Relaxed structures: In4AlSb5

In In4AlSb5, one In atom in 12 (site 1 of 4) was replaced by Si, Ge or Pb. All runs used one cell of 30 atoms, in which the atoms and the lattice relaxed.

Si substituting for In (site 1 of 4) in In4AlSb5 (Cm), 1 in 12, relaxed in r2SCAN:
30
Lattice="-7.5551 -6.8775 -0.0048 -7.5551 6.8775 -0.0048 5.4884 0 -9.7349" pbc="T T T"
In -2.027 -2.307 -9.728
Si -9.576 0 -9.708
In -2.027 2.307 -9.728
Sb -1.308 -4.713 -8.345
Sb -1.207 0 -8.282
Sb -1.308 4.713 -8.345
Al -6.204 -2.256 -7.795
Al 1.432 0 -7.789
Al -6.204 2.256 -7.795
Sb -5.61 -4.574 -6.466
Sb -5.542 0 -6.465
Sb -5.61 4.574 -6.466
In -2.824 -4.619 -5.906
In -2.742 0 -5.885
In -2.824 4.619 -5.906
Sb -2.092 -2.322 -4.415
Sb -2.092 2.322 -4.415
Sb -9.732 0 -4.344
In -6.915 0 -3.972
In -6.874 -4.57 -3.908
In -6.874 4.57 -3.908
Sb -6.151 -2.26 -2.46
Sb -6.151 2.26 -2.46
Sb 1.268 0 -2.309
In -3.371 -2.289 -1.896
In -3.371 2.289 -1.896
In -11.033 0 -1.821
Sb -10.326 -2.304 -0.353
Sb -2.587 0 -0.351
Sb -10.326 2.304 -0.353

Si substituting for In (site 1 of 4) in In4AlSb5 (Cm), 1 in 12, relaxed in PBEsol:
30
Lattice="-7.5127 -6.8483 -0.0034 -7.5127 6.8483 -0.0034 5.4594 0 -9.6759" pbc="T T T"
In -2.014 -2.298 -9.668
In -2.014 2.298 -9.668
Si -9.521 0 -9.649
Sb -1.303 -4.695 -8.295
Sb -1.303 4.695 -8.295
Sb -1.202 0 -8.234
Al -6.169 -2.246 -7.74
Al 1.428 0 -7.742
Al -6.169 2.246 -7.74
Sb -5.583 -4.554 -6.422
Sb -5.505 0 -6.419
Sb -5.583 4.554 -6.422
In -2.812 -4.602 -5.872
In -2.812 4.602 -5.872
In -2.721 0 -5.846
Sb -2.076 -2.315 -4.394
Sb -2.076 2.315 -4.394
Sb -9.683 0 -4.315
In -6.832 -4.548 -3.875
In -6.881 0 -3.947
In -6.832 4.548 -3.875
Sb -6.113 -2.246 -2.443
Sb -6.113 2.246 -2.443
Sb 1.263 0 -2.297
In -3.346 -2.279 -1.888
In -3.346 2.279 -1.888
In -10.97 0 -1.8
Sb -2.571 0 -0.355
Sb -10.268 -2.298 -0.35
Sb -10.268 2.298 -0.35

Ge substituting for In (site 1 of 4) in In4AlSb5 (Cm), 1 in 12, relaxed in r2SCAN:
30
Lattice="-7.5695 -6.8811 -0.0045 -7.5695 6.8811 -0.0045 5.4992 0 -9.7518" pbc="T T T"
In -2.032 -2.299 -9.744
Ge -9.601 0 -9.722
In -2.032 2.299 -9.744
Sb -1.288 -4.657 -8.322
Sb -1.225 0 -8.284
Sb -1.288 4.657 -8.322
Al -6.203 -2.27 -7.807
Al 1.415 0 -7.802
Al -6.203 2.27 -7.807
Sb -5.598 -4.581 -6.481
Sb -5.556 0 -6.481
Sb -5.598 4.581 -6.481
In -2.814 -4.61 -5.902
In -2.763 0 -5.889
In -2.814 4.61 -5.902
Sb -2.102 -2.312 -4.406
Sb -9.728 0 -4.356
Sb -2.102 2.312 -4.406
In -6.914 0 -3.978
In -6.887 -4.577 -3.938
In -6.887 4.577 -3.938
Sb -6.177 -2.273 -2.468
Sb -6.177 2.273 -2.468
Sb 1.305 0 -2.373
In -3.4 -2.295 -1.896
In -3.4 2.295 -1.896
In -11.041 0 -1.842
Sb -10.345 -2.302 -0.357
Sb -2.674 0 -0.36
Sb -10.345 2.302 -0.357

Ge substituting for In (site 1 of 4) in In4AlSb5 (Cm), 1 in 12, relaxed in PBEsol:
30
Lattice="-7.5256 -6.8534 -0.0032 -7.5256 6.8534 -0.0032 5.4691 0 -9.6932" pbc="T T T"
In -2.019 -2.289 -9.684
Ge -9.543 0 -9.664
In -2.019 2.289 -9.684
Sb -1.285 -4.642 -8.276
Sb -1.285 4.642 -8.276
Sb -1.217 0 -8.236
Al -6.167 -2.259 -7.753
Al 1.413 0 -7.752
Al -6.167 2.259 -7.753
Sb -5.571 -4.561 -6.437
Sb -5.519 0 -6.435
Sb -5.571 4.561 -6.437
In -2.801 -4.595 -5.868
In -2.741 0 -5.852
In -2.801 4.595 -5.868
Sb -2.087 -2.307 -4.386
Sb -2.087 2.307 -4.386
Sb -9.677 0 -4.327
In -6.878 0 -3.952
In -6.845 -4.555 -3.905
In -6.845 4.555 -3.905
Sb -6.136 -2.259 -2.451
Sb -6.136 2.259 -2.451
Sb 1.298 0 -2.359
In -3.373 -2.286 -1.887
In -3.373 2.286 -1.887
In -10.976 0 -1.82
Sb -10.284 -2.295 -0.354
Sb -2.652 0 -0.364
Sb -10.284 2.295 -0.354

Pb substituting for In (site 1 of 4) in In4AlSb5 (Cm), 1 in 12, relaxed in r2SCAN:
30
Lattice="-7.6247 -6.9142 -0.0051 -7.6247 6.9142 -0.0051 5.5386 0 -9.8093" pbc="T T T"
In -2.052 -2.28 -9.799
Pb -9.691 0 -9.79
In -2.052 2.28 -9.799
Sb -1.236 -4.518 -8.26
Sb -1.273 0 -8.302
Sb -1.236 4.518 -8.26
Al -6.206 -2.306 -7.848
Al 1.37 0 -7.826
Al -6.206 2.306 -7.848
Sb -5.588 -4.61 -6.534
Sb -5.606 0 -6.528
Sb -5.588 4.61 -6.534
In -2.81 -4.608 -5.881
In -2.822 0 -5.913
In -2.81 4.608 -5.881
Sb -2.132 -2.293 -4.395
Sb -9.732 0 -4.398
Sb -2.132 2.293 -4.395
In -6.945 -4.592 -4.026
In -6.925 0 -3.999
In -6.945 4.592 -4.026
Sb 1.429 0 -2.576
Sb -6.259 -2.311 -2.496
Sb -6.259 2.311 -2.496
In -3.486 -2.331 -1.908
In -11.067 0 -1.895
In -3.486 2.331 -1.908
Sb -10.416 -2.305 -0.37
Sb -2.93 0 -0.389
Sb -10.416 2.305 -0.37

Pb substituting for In (site 1 of 4) in In4AlSb5 (Cm), 1 in 12, relaxed in PBEsol:
30
Lattice="-7.577 -6.8875 -0.0043 -7.577 6.8875 -0.0043 5.505 0 -9.7501" pbc="T T T"
In -2.038 -2.27 -9.742
Pb -9.625 0 -9.729
In -2.038 2.27 -9.742
Sb -1.263 0 -8.256
Sb -1.236 -4.504 -8.215
Sb -1.236 4.504 -8.215
Al -6.167 -2.294 -7.796
Al 1.369 0 -7.772
Al -6.167 2.294 -7.796
Sb -5.559 -4.59 -6.49
Sb -5.571 0 -6.484
Sb -5.559 4.59 -6.49
In -2.8 0 -5.88
In -2.797 -4.594 -5.844
In -2.797 4.594 -5.844
Sb -2.118 -2.285 -4.376
Sb -9.677 0 -4.367
Sb -2.118 2.285 -4.376
In -6.901 -4.57 -3.994
In -6.883 0 -3.971
In -6.901 4.57 -3.994
Sb 1.416 0 -2.559
Sb -6.214 -2.298 -2.48
Sb -6.214 2.298 -2.48
In -3.455 -2.323 -1.898
In -10.999 0 -1.875
In -3.455 2.323 -1.898
Sb -10.35 -2.297 -0.369
Sb -2.901 0 -0.391
Sb -10.35 2.297 -0.369
